Relaxed structures: FeNiSi2

Films of FeNiSi2 with (010) faces were cut to different thicknesses. Each has the bulk's composition, and bare surfaces. Indices refer to the conventional cell of the ordered crystal (Pmn21). The in-plane lattice was held at the bulk's, and all atoms relaxed.

The (010) surface of FeNiSi2 (Pmn21), 5.3 Å film, relaxed in PBEsol (VASP) (doubtful):
8
Lattice="5.9588 0 0 0 2.9182 0 0 0 17.6208" pbc="T T F"
Si 2.654 1.459 6.541
Ni 4.768 1.459 7.444
Fe 1.157 0 7.477
Si 3.338 0 8.5
Si 0.359 1.459 9.12
Fe 4.136 1.459 10.144
Ni 1.789 0 10.177
Si 5.633 0 11.08

The (010) surface of FeNiSi2 (Pmn21), 10.6 Å film, relaxed in PBEsol (VASP) (doubtful):
16
Lattice="5.9588 0 0 0 2.9182 0 0 0 22.9066" pbc="T T F"
Si 2.647 1.459 6.541
Ni 4.791 1.459 7.415
Fe 1.177 0 7.526
Si 3.365 0 8.464
Si 0.326 1.459 9.108
Ni 1.81 0 10.134
Fe 4.134 1.459 10.119
Si 5.585 0 11.115
Si 2.605 1.459 11.792
Fe 1.155 0 12.788
Ni 4.79 1.459 12.773
Si 3.305 0 13.798
Si 0.386 1.459 14.442
Fe 4.156 1.459 15.381
Ni 1.812 0 15.491
Si 5.626 0 16.365

The (010) surface of FeNiSi2 (Pmn21), 15.9 Å film, relaxed in PBEsol (VASP) (doubtful):
24
Lattice="5.9588 0 0 0 2.9182 0 0 0 28.1924" pbc="T T F"
Si 2.646 1.459 6.543
Ni 4.79 1.459 7.416
Fe 1.173 0 7.522
Si 3.363 0 8.466
Si 0.331 1.459 9.104
Ni 1.812 0 10.137
Fe 4.143 1.459 10.116
Si 5.594 0 11.11
Si 2.61 1.459 11.78
Fe 1.171 0 12.797
Ni 4.791 1.459 12.754
Si 3.327 0 13.775
Si 0.348 1.459 14.418
Ni 1.811 0 15.439
Fe 4.151 1.459 15.395
Si 5.59 0 16.412
Si 2.615 1.459 17.083
Fe 1.164 0 18.077
Ni 4.791 1.459 18.056
Si 3.311 0 19.088
Si 0.384 1.459 19.727
Fe 4.153 1.459 20.67
Ni 1.811 0 20.777
Si 5.626 0 21.649
